Relaxed structures: GaInPAs

The In and Ga atoms of GaInPAs were arranged in different patterns on the sites that they share. All patterns used one cell of 16 atoms with 8 of these sites, and the atoms and the lattice relaxed.

GaInPAs (Pmm2), relaxed in optB88-vdW (SIESTA):
{"group": "Pmm2", "cell": {"a": 4.136, "b": 4.164, "c": 5.923}, "sites": [["As", "1d", 0.5, 0.5, 0.7299], ["Ga", "1c", 0.5, 0, 0.4926], ["In", "1b", 0, 0.5, 0.0087], ["P", "1a", 0, 0, 0.2687]]}

GaInPAs (P2221), relaxed in optB88-vdW (SIESTA):
{"group": "P222_1", "cell": {"a": 5.874, "b": 5.916, "c": 5.868}, "sites": [["As", "2d", 0.5, 0.2693, 0.75], ["Ga", "2b", 0.241, 0.5, 0], ["In", "2a", 0.2427, 0, 0.5], ["P", "2c", 0, 0.2697, 0.25]]}

GaInPAs (Ima2), relaxed in HSE06 (VASP):
{"group": "Ima2", "cell": {"a": 8.194, "b": 8.202, "c": 11.574}, "sites": [["As", "8c", 0.0099, 0.7406, 0.1251], ["Ga", "4a", 0, 0, 0.4963], ["Ga", "4b", 0.25, 0.7499, 0.2545], ["In", "4a", 0, 0, 0.9963], ["In", "4b", 0.25, 0.2492, 0.2536], ["P", "4b", 0.25, 0.5092, 0.8795], ["P", "4b", 0.25, 0.5105, 0.3696]]}

GaInPAs (Ima2), relaxed in PBEsol (VASP):
{"group": "Ima2", "cell": {"a": 8.157, "b": 8.165, "c": 11.529}, "sites": [["As", "8c", 0.0103, 0.2401, 0.1251], ["Ga", "4a", 0, 0, 0.9959], ["Ga", "4b", 0.25, 0.2494, 0.7548], ["In", "4a", 0, 0, 0.4962], ["In", "4b", 0.25, 0.7491, 0.2539], ["P", "4b", 0.25, 0.0094, 0.8798], ["P", "4b", 0.25, 0.0112, 0.3694]]}

GaInPAs (Ima2), relaxed in r2SCAN (VASP):
{"group": "Ima2", "cell": {"a": 8.182, "b": 8.19, "c": 11.561}, "sites": [["As", "8c", 0.0103, 0.7404, 0.3749], ["Ga", "4a", 0, 0, 0.0035], ["Ga", "4b", 0.25, 0.7495, 0.7455], ["In", "4a", 0, 0, 0.5039], ["In", "4b", 0.25, 0.2492, 0.2463], ["P", "4b", 0.25, 0.5094, 0.6201], ["P", "4b", 0.25, 0.5114, 0.1308]]}

GaInPAs (Ima2), relaxed in optB88-vdW (SIESTA):
{"group": "Ima2", "cell": {"a": 8.332, "b": 8.338, "c": 11.769}, "sites": [["As", "8c", 0.0097, 0.2407, 0.1251], ["Ga", "4a", 0, 0, 0.9963], ["Ga", "4b", 0.25, 0.2496, 0.7544], ["In", "4a", 0, 0, 0.4964], ["In", "4b", 0.25, 0.7492, 0.2536], ["P", "4b", 0.25, 0.009, 0.8796], ["P", "4b", 0.25, 0.0107, 0.3695]]}

GaInPAs (I-4m2), relaxed in HSE06 (VASP):
{"group": "I-4m2", "cell": {"a": 8.192, "c": 11.589}, "sites": [["As", "2c", 0, 0.5, 0.25], ["As", "2d", 0, 0.5, 0.75], ["As", "4e", 0, 0, 0.2406], ["Ga", "8i", 0, 0.2489, 0.8795], ["In", "8i", 0, 0.2491, 0.3798], ["P", "8g", 0.2399, 0.2399, 0]]}

GaInPAs (I-4m2), relaxed in PBEsol (VASP):
{"group": "I-4m2", "cell": {"a": 8.159, "c": 11.547}, "sites": [["As", "2a", 0, 0, 0], ["As", "2b", 0, 0, 0.5], ["As", "4f", 0, 0.5, 0.0097], ["Ga", "8i", 0, 0.2509, 0.1295], ["In", "8i", 0, 0.2512, 0.6303], ["P", "8h", 0.2393, 0.2607, 0.25]]}

GaInPAs (I-4m2), relaxed in r2SCAN (VASP):
{"group": "I-4m2", "cell": {"a": 8.184, "c": 11.581}, "sites": [["As", "2c", 0, 0.5, 0.25], ["As", "2d", 0, 0.5, 0.75], ["As", "4e", 0, 0, 0.2404], ["Ga", "8i", 0, 0.2486, 0.8794], ["In", "8i", 0, 0.2491, 0.38], ["P", "8g", 0.2393, 0.2393, 0]]}

GaInPAs (I-4m2), relaxed in optB88-vdW (SIESTA):
{"group": "I-4m2", "cell": {"a": 8.331, "c": 11.796}, "sites": [["As", "2c", 0, 0.5, 0.25], ["As", "2d", 0, 0.5, 0.75], ["As", "4e", 0, 0, 0.2406], ["Ga", "8i", 0, 0.249, 0.8793], ["In", "8i", 0, 0.249, 0.3798], ["P", "8g", 0.2399, 0.2399, 0]]}
